Relaxed structures: Ag2CO3

In Ag2CO3, one Ag atom in 12 was replaced by Nb or Ru. All runs used one cell of 36 atoms, in which the atoms and the lattice relaxed.

Ru substituting for Ag in Ag2CO3 (P21/m), 1 in 12, spin-polarized, relaxed in r2SCAN:
36
Lattice="-3.4331 -0.0701 4.9841 6.0751 0.0276 4.7554 0.0914 9.653 -0.0636" pbc="T T T"
O 0.009 2.424 0.223
Ru 0.529 5.507 0.892
Ag 0.943 9.038 0.948
C 0.514 2.519 1.402
O 0.681 3.707 1.925
O 0.84 1.49 2.068
O 2.091 6.102 2.743
O 2.278 8.324 2.745
O -0.807 6.114 2.815
O -0.861 8.342 2.818
C 2.428 7.191 3.339
C -0.605 7.233 3.415
Ag 2.318 0.613 3.861
Ag -0.904 0.657 3.924
Ag 2.106 4.106 3.867
Ag -1.204 4.122 3.985
O 2.921 7.157 4.53
O -0.147 7.242 4.623
O 2.914 2.361 5.031
O -0.215 2.361 5.118
Ag 3.779 8.845 5.713
Ag 0.361 5.443 5.828
Ag 3.656 5.423 5.759
Ag 0.642 8.946 5.802
C 3.416 2.331 6.227
C 0.281 2.363 6.309
O 3.72 1.212 6.776
O 0.577 1.267 6.908
O 3.6 3.433 6.856
O 0.476 3.489 6.905
O 2.004 6.139 7.673
O 2.035 8.352 7.76
C 2.25 7.215 8.306
Ag 1.816 4.098 8.716
Ag 2.031 0.639 8.825
O 2.727 7.184 9.531

Ru substituting for Ag in Ag2CO3 (P21/m), 1 in 12, spin-polarized, relaxed in PBEsol:
36
Lattice="-3.4784 -0.0706 5.0262 5.9462 0.0081 4.6512 0.0724 9.608 -0.0796" pbc="T T T"
O -0.133 2.431 0.232
Ru 0.475 5.458 0.901
Ag 0.959 9.016 0.896
C 0.425 2.517 1.393
O 0.621 3.71 1.915
O 0.769 1.487 2.048
O 2.056 6.046 2.663
O 2.23 8.278 2.673
O -0.748 6.077 2.755
O -0.868 8.314 2.804
C 2.393 7.139 3.263
C -0.573 7.198 3.377
Ag 2.21 0.57 3.82
Ag 1.998 4.091 3.83
Ag -0.972 0.629 3.943
Ag -1.429 4.145 4.027
O 2.909 7.104 4.447
O -0.104 7.188 4.586
O -3.333 7.093 4.85
O 2.696 2.32 4.969
O -0.394 2.339 5.113
Ag 3.661 8.809 5.621
Ag 3.525 5.371 5.683
Ag 0.228 5.368 5.763
Ag 0.56 8.913 5.761
C 3.237 2.298 6.153
C 0.142 2.337 6.289
O 3.55 1.181 6.71
O 3.444 3.41 6.763
O 0.447 1.242 6.895
O 0.365 3.472 6.874
O 1.898 6.089 7.605
O 1.935 8.301 7.731
C 2.14 7.154 8.266
Ag 1.608 4.117 8.682
Ag 1.849 0.599 8.808

Ru substituting for Ag in Ag2CO3 (P21/m), 1 in 12, spin-polarized, relaxed in HSE06:
36
Lattice="-3.8418 -0.108 5.1123 6.4081 0.1062 4.6097 0.2187 9.6654 -0.0584" pbc="T T T"
O -0.023 2.436 0.22
Ru 0.538 5.441 0.91
Ag 0.968 8.976 1.024
C 0.534 2.492 1.374
O 0.756 3.653 1.914
O 0.853 1.44 1.996
O 2.257 6.181 2.757
O 2.45 8.387 2.756
O -0.818 6.119 2.904
O -0.895 8.338 2.912
C 2.619 7.258 3.343
C -0.628 7.233 3.5
Ag 2.441 0.685 3.769
Ag 2.317 4.196 3.781
Ag -1.045 0.671 3.932
Ag -1.471 4.127 4.025
O 3.157 7.222 4.507
O -0.162 7.245 4.701
O 2.996 2.432 4.938
O -0.433 2.382 5.145
Ag 4.022 5.496 5.645
Ag 3.921 8.896 5.747
Ag 0.167 5.443 5.878
Ag 0.583 8.942 5.903
C 3.521 2.409 6.118
C 0.143 2.384 6.29
O 3.808 1.301 6.677
O 3.739 3.515 6.72
O 0.464 1.298 6.877
O 0.394 3.506 6.864
O 1.994 6.195 7.711
O 2.093 8.39 7.815
C 2.272 7.246 8.353
Ag 1.868 4.116 8.589
Ag 1.981 0.697 8.779
O 2.751 7.194 9.572
